Orthorhombic Ta3Nb3As2P4 from first principles

This crystal was modelled from Nb3AsP2 (Imm2; itself made from NbP by substitution) by making a 2 + 2 superlattice of Nb and Ta (001) planes ({001} on the underlying tetragonal axes).

We optimised the atoms and lattice with plane-wave PBE in VASP, keeping the symmetry. For comparison we relaxed it with the machine-learned potential SevenNet-0.

Computing times, on virtual CPUs of a shared server
Method | k-points | One run
PBE (VASP) | 10×4×3 | 2.7 min on 12 CPUs
SevenNet-0 | n/a | under 1 s on 1 CPU
One run is the wall time to compute the 24-atom cell from scratch, at fixed geometry with those k-points, plus any analysis of its bands, orbitals and charges, which differs between methods.

The density of states is a broadened average over interpolated bands, and can be 20% or more from the value at the Fermi level itself. The formation energy's elemental references include orthorhombic P.

data_Ta3Nb3As2P4
_symmetry_space_group_name_H-M 'Pmm2'
_symmetry_Int_Tables_number 25
_cell_length_a 3.395
_cell_length_b 10.111
_cell_length_c 11.536
_cell_angle_alpha 90
_cell_angle_beta 90
_cell_angle_gamma 90
loop_
_atom_site_label
_atom_site_fract_x
_atom_site_fract_y
_atom_site_fract_z
P1 0 0.1673 0.3328
P2 0.5 0.333 0.8326
P3 0 0.5 0.332
P4 0.5 0 0.8321
P5 0 0 0.0832
P6 0.5 0.5 0.5829
As1 0 0.3321 0.0827
As2 0.5 0.1679 0.5826
Ta1 0 0.3388 0.4978
Nb1 0.5 0.1614 0.9982
Nb2 0.5 0.3334 0.2551
Ta2 0 0.1666 0.7546
Ta3 0 0 0.4944
Nb3 0.5 0.5 0.9949
Nb4 0.5 0 0.2502
Ta4 0 0.5 0.7492

Property | Method and value
Formation energy (eV/atom) | PBE gives −0.858, SevenNet-0 gives −0.794
Volume per atom (Å³) | PBE gives 16.50, SevenNet-0 gives 16.75
Bulk modulus (GPa) | SevenNet-0 gives 171
Density of states within 0.4 eV of E_F (states/eV per atom) | PBE gives 0.23

It has no band gap in PBE, and the states at the Fermi level are mainly Nb d and Ta d.

At 0 K, SevenNet-0 finds no imaginary vibration in a supercell of 48 atoms.